Relaxed structures: In2GaAlAs4

In In2GaAlAs4, one Ga atom in 4 was replaced by Si, Cd or Pb. All runs used one cell of 32 atoms, in which the atoms and the lattice relaxed.

In2GaAlAs4 (R3m), relaxed in PBEsol (VASP):
{"group": "R3m", "cell": {"a": 4.16, "c": 40.784}, "sites": [["Al", "3a", 0, 0, 0.7502], ["As", "3a", 0, 0, 0.1901], ["As", "3a", 0, 0, 0.435], ["As", "3a", 0, 0, 0.6902], ["As", "3a", 0, 0, 0.9351], ["Ga", "3a", 0, 0, 0.2501], ["In", "3a", 0, 0, 0.4997], ["In", "3a", 0, 0, 0.9997]]}

Si substituting for Ga in In2GaAlAs4 (R3m), 1 in 4, relaxed in PBEsol (VASP):
{"group": "R3m", "cell": {"a": 8.335, "c": 40.75}, "sites": [["Al", "3a", 0, 0, 0.25], ["Al", "9b", 0.1669, 0.3338, 0.583], ["As", "3a", 0, 0, 0.0649], ["As", "3a", 0, 0, 0.3105], ["As", "3a", 0, 0, 0.5654], ["As", "3a", 0, 0, 0.8083], ["As", "9b", 0.0005, 0.5002, 0.5649], ["As", "9b", 0.167, 0.334, 0.643], ["As", "9b", 0.1673, 0.3346, 0.1434], ["As", "9b", 0.1696, 0.3392, 0.3987], ["Ga", "9b", 0.0029, 0.5014, 0.7501], ["In", "3a", 0, 0, 0.0003], ["In", "3a", 0, 0, 0.5008], ["In", "9b", 0.1673, 0.3346, 0.8333], ["In", "9b", 0.1678, 0.3357, 0.3336], ["Si", "3a", 0, 0, 0.7497]]}

Cd substituting for Ga in In2GaAlAs4 (R3m), 1 in 4, relaxed in PBEsol (VASP):
{"group": "R3m", "cell": {"a": 8.328, "c": 41.057}, "sites": [["Al", "3a", 0, 0, 0.7505], ["Al", "9b", 0.1669, 0.3338, 0.0832], ["As", "3a", 0, 0, 0.1881], ["As", "3a", 0, 0, 0.4352], ["As", "3a", 0, 0, 0.6915], ["As", "3a", 0, 0, 0.935], ["As", "9b", 0.0007, 0.5004, 0.4345], ["As", "9b", 0.167, 0.3341, 0.0234], ["As", "9b", 0.1673, 0.3346, 0.5238], ["As", "9b", 0.1722, 0.3445, 0.2695], ["Cd", "3a", 0, 0, 0.2507], ["Ga", "9b", 0.0038, 0.5019, 0.2505], ["In", "3a", 0, 0, 0.4999], ["In", "3a", 0, 0, 0.9993], ["In", "9b", 0.1669, 0.3337, 0.8321], ["In", "9b", 0.1687, 0.3373, 0.3329]]}

Pb substituting for Ga in In2GaAlAs4 (R3m), 1 in 4, relaxed in PBEsol (VASP):
{"group": "R3m", "cell": {"a": 8.406, "c": 41.015}, "sites": [["Al", "3a", 0, 0, 0.7508], ["Al", "9b", 0.0001, 0.5, 0.7501], ["As", "3a", 0, 0, 0.1853], ["As", "3a", 0, 0, 0.4345], ["As", "3a", 0, 0, 0.6917], ["As", "3a", 0, 0, 0.9348], ["As", "9b", 0.0005, 0.5002, 0.4344], ["As", "9b", 0.0011, 0.5006, 0.69], ["As", "9b", 0.0012, 0.5006, 0.1897], ["As", "9b", 0.1818, 0.3635, 0.2704], ["Ga", "9b", 0.1678, 0.3357, 0.583], ["In", "3a", 0, 0, 0.4992], ["In", "3a", 0, 0, 0.9994], ["In", "9b", 0.0051, 0.5025, 0.4988], ["In", "9b", 0.1683, 0.3367, 0.3346], ["Pb", "3a", 0, 0, 0.2516]]}
